Computed properties of Sn2Ge8S2Te7Se (Pm)

Sn2Ge8S2Te7Se was derived from SnGe4SSe4 (R3m; itself made from GeSe by substitution) by replacing 87.5% of the Se by Te in an ordered pattern.

Method
Structure relaxed by PBEsol in the program GPAW. Also run on that structure: the hybrid HSE06 (VASP). Relaxed separately: the machine-learned potential PET-OMat-S.

Computing times, on virtual CPUs of a shared Intel Xeon server
Method | k-points | One run
PBEsol (GPAW) | 5×3×1 | 6 min on 2 CPUs
r2SCAN (VASP) | 5×3×1 | not given
TASK (VASP) | 5×3×1 | not given
HSE06 (VASP) | 3×2×1 | not given
PET-OMat-S | n/a | under 1 s on 1 CPU
One run is the wall time to compute the 20-atom cell from scratch, at fixed geometry with those k-points, plus any analysis of its bands, orbitals and charges, which differs between methods.

Spin-orbit coupling is left out of the properties listed below, though the crystal holds Te. The formation energy's elemental references include the S8 molecule.

Structure
The crystal is monoclinic (Pm). Its primitive cell in POSCAR format:
Sn2Ge8S2Te7Se
1.0
-2.0573 -3.5634 0
-6.181 3.5686 -0.0237
2.0086 -1.1597 -17.1819
S Ge Te Se Sn
2 8 7 1 2
Direct
0 0.6934 0.1002
0.5 0.193 0.0991
0.5 0.9024 0.1998
0 0.407 0.1995
0 0.8116 0.4053
0.5 0.302 0.4045
0 0.2235 0.6104
0.5 0.6926 0.6083
0.5 0.1068 0.8034
0 0.6009 0.8004
0 0.0932 0.2882
0.5 0.5935 0.2888
0.5 0.9957 0.4958
0 0.4949 0.4915
0 0.8947 0.6922
0 0.2941 0.8927
0.5 0.7922 0.8883
0.5 0.3932 0.6893
0 0.0083 0.0209
0.5 0.507 0.0215

Properties
Method | Band gap (eV) | Formation energy (eV/atom) | Volume per atom (Å³) | Bulk modulus (GPa)
PBEsol | 0.19 | −0.180 | 25.24 | n/a
HSE06 | 0.53 | n/a | n/a | n/a
PET-OMat-S | n/a | −0.167 | 27.48 | 30

The PBEsol gap is so narrow that the bands may be crossed or inverted.

Stability
At 0 K, PET-OMat-S finds no imaginary vibration in a supercell of 40 atoms. Its PBEsol energy of mixing from SnGe4SSe4 and SnGe4STe4 in the R3m structure is +5 meV/atom.